Relaxed structures: AgTcO4

Films of AgTcO4 with (001) faces were cut to different thicknesses. Each has the bulk's composition, and bare surfaces. The in-plane lattice was held at the bulk's, and all atoms relaxed.

The (001) surface of AgTcO4 (I41/a), 5.5 Å film, relaxed in LDA (VASP):
12
Lattice="5.139 0 0 0 5.139 0 0 0 17.697" pbc="T T F"
O 4.262 1.468 6.494
O 0.877 3.671 6.494
Tc 0 2.569 7.449
Ag 2.569 0 7.573
O 1.194 1.656 8.337
O 3.945 3.483 8.337
O 3.945 0.914 9.36
O 1.194 4.225 9.36
Ag 2.569 2.569 10.124
Tc 0 0 10.248
O 0.877 1.102 11.203
O 4.262 4.037 11.203

The (001) surface of AgTcO4 (I41/a), 8.3 Å film, relaxed in LDA (VASP):
18
Lattice="5.139 0 0 0 5.139 0 0 0 20.4614" pbc="T T F"
O 4.304 1.436 6.488
O 0.835 3.703 6.488
Tc 0 2.569 7.444
Ag 2.569 0 7.557
O 1.225 1.717 8.345
O 3.914 3.422 8.345
O 3.961 0.841 9.287
O 1.178 4.298 9.287
Tc 0 0 10.231
Ag 2.569 2.569 10.231
O 0.841 1.178 11.175
O 4.298 3.961 11.175
O 3.422 1.225 12.116
O 1.717 3.914 12.116
Ag 0 2.569 12.904
Tc 2.569 0 13.018
O 1.436 0.835 13.974
O 3.703 4.304 13.974

The (001) surface of AgTcO4 (I41/a), 11.1 Å film, relaxed in LDA (VASP):
24
Lattice="5.139 0 0 0 5.139 0 0 0 23.226" pbc="T T F"
O 4.307 1.43 6.482
O 0.832 3.709 6.482
Tc 0 2.569 7.435
Ag 2.569 0 7.542
O 1.224 1.73 8.347
O 3.915 3.409 8.347
O 3.945 0.809 9.281
O 1.194 4.33 9.281
Tc 0 0 10.232
Ag 2.569 2.569 10.216
O 0.786 1.206 11.185
O 4.353 3.933 11.185
O 3.355 1.206 12.041
O 1.784 3.933 12.041
Tc 2.569 0 12.994
Ag 0 2.569 13.01
O 1.375 0.809 13.945
O 3.764 4.33 13.945
O 3.793 1.73 14.879
O 1.346 3.409 14.879
Ag 0 0 15.684
Tc 2.569 2.569 15.791
O 1.737 1.43 16.744
O 3.402 3.709 16.744
